Relaxed structures: Zr3N2

One point defect at a time was put into Zr3N2: N vacancy (site 1 of 2); N vacancy (site 2 of 2). The perfect cell has 35 atoms. Its lattice was held, and the atoms relaxed.

A neutral N vacancy (site 1 of 2) in Zr3N2 (R3m), 35-atom cell, relaxed in r2SCAN:
{"group": "R3", "cell": {"a": 8.576, "c": 24.055}, "sites": [["N", "3a", 0, 0, 0.3586], ["N", "9b", 0.0446, 0.8103, 0.137], ["N", "9b", 0.0495, 0.8103, 0.0206], ["N", "9b", 0.1422, 0.4288, 0.3543], ["N", "9b", 0.1432, 0.431, 0.4698], ["Zr", "3a", 0, 0, 0.0805], ["Zr", "3a", 0, 0, 0.6327], ["Zr", "3a", 0, 0, 0.8559], ["Zr", "9b", 0.0449, 0.8072, 0.7471], ["Zr", "9b", 0.0476, 0.81, 0.3036], ["Zr", "9b", 0.0477, 0.8066, 0.5236], ["Zr", "9b", 0.1384, 0.4236, 0.079], ["Zr", "9b", 0.1386, 0.4267, 0.8556], ["Zr", "9b", 0.1449, 0.4273, 0.6362]]}

A neutral N vacancy (site 1 of 2) in Zr3N2 (R3m), 35-atom cell, relaxed in PBEsol:
{"group": "R3", "cell": {"a": 8.494, "c": 23.852}, "sites": [["N", "3a", 0, 0, 0.0696], ["N", "9b", 0.0463, 0.2361, 0.6256], ["N", "9b", 0.0467, 0.238, 0.7409], ["N", "9b", 0.1431, 0.7119, 0.9584], ["N", "9b", 0.1439, 0.7163, 0.0744], ["Zr", "3a", 0, 0, 0.3482], ["Zr", "3a", 0, 0, 0.5724], ["Zr", "3a", 0, 0, 0.7951], ["Zr", "9b", 0.0453, 0.2396, 0.2396], ["Zr", "9b", 0.0482, 0.2433, 0.0165], ["Zr", "9b", 0.0508, 0.2394, 0.4591], ["Zr", "9b", 0.1404, 0.7145, 0.5716], ["Zr", "9b", 0.1405, 0.7117, 0.3482], ["Zr", "9b", 0.1435, 0.714, 0.7918]]}

A neutral N vacancy (site 2 of 2) in Zr3N2 (R3m), 35-atom cell, relaxed in r2SCAN:
{"group": "R3", "cell": {"a": 8.576, "c": 24.055}, "sites": [["N", "3a", 0, 0, 0.8952], ["N", "9b", 0.0458, 0.8095, 0.4494], ["N", "9b", 0.049, 0.8103, 0.565], ["N", "9b", 0.1408, 0.4278, 0.8995], ["N", "9b", 0.1436, 0.4294, 0.783], ["Zr", "3a", 0, 0, 0.0644], ["Zr", "3a", 0, 0, 0.2855], ["Zr", "3a", 0, 0, 0.5082], ["Zr", "9b", 0.0444, 0.8066, 0.1751], ["Zr", "9b", 0.0467, 0.8106, 0.9518], ["Zr", "9b", 0.0483, 0.8039, 0.7294], ["Zr", "9b", 0.1385, 0.4233, 0.5101], ["Zr", "9b", 0.1397, 0.4271, 0.066], ["Zr", "9b", 0.1449, 0.4301, 0.2844]]}

A neutral N vacancy (site 2 of 2) in Zr3N2 (R3m), 35-atom cell, relaxed in PBEsol:
{"group": "R3", "cell": {"a": 8.494, "c": 23.852}, "sites": [["N", "3a", 0, 0, 0.2478], ["N", "9b", 0.0463, 0.2387, 0.9103], ["N", "9b", 0.0477, 0.2377, 0.0266], ["N", "9b", 0.1425, 0.7132, 0.3598], ["N", "9b", 0.1439, 0.7153, 0.2444], ["Zr", "3a", 0, 0, 0.0787], ["Zr", "3a", 0, 0, 0.6348], ["Zr", "3a", 0, 0, 0.8575], ["Zr", "9b", 0.0469, 0.2392, 0.7439], ["Zr", "9b", 0.0484, 0.2369, 0.5248], ["Zr", "9b", 0.0486, 0.2437, 0.2992], ["Zr", "9b", 0.138, 0.7151, 0.0796], ["Zr", "9b", 0.1402, 0.7112, 0.6346], ["Zr", "9b", 0.1434, 0.7133, 0.8579]]}
